Relaxed structures: H2TaNbS6

In H2TaNbS6, every Nb atom was replaced by V, Sb or Bi. Each began in the structure of H2TaNbS6, and the atoms and the lattice relaxed within its symmetry.

H2TaBiS6 (R3), held on the lattice of H2TaNbS6, relaxed in PBE+D3(BJ) (GPAW):
{"group": "R3", "cell": {"a": 5.774, "c": 16.686}, "sites": [["Bi", "3a", 0, 0, 0.1725], ["H", "3a", 0, 0, 0.4186], ["H", "3a", 0, 0, 0.581], ["S", "9b", 0.0029, 0.3896, 0.2603], ["S", "9b", 0.0102, 0.6337, 0.0729], ["Ta", "3a", 0, 0, 0.8281]]}
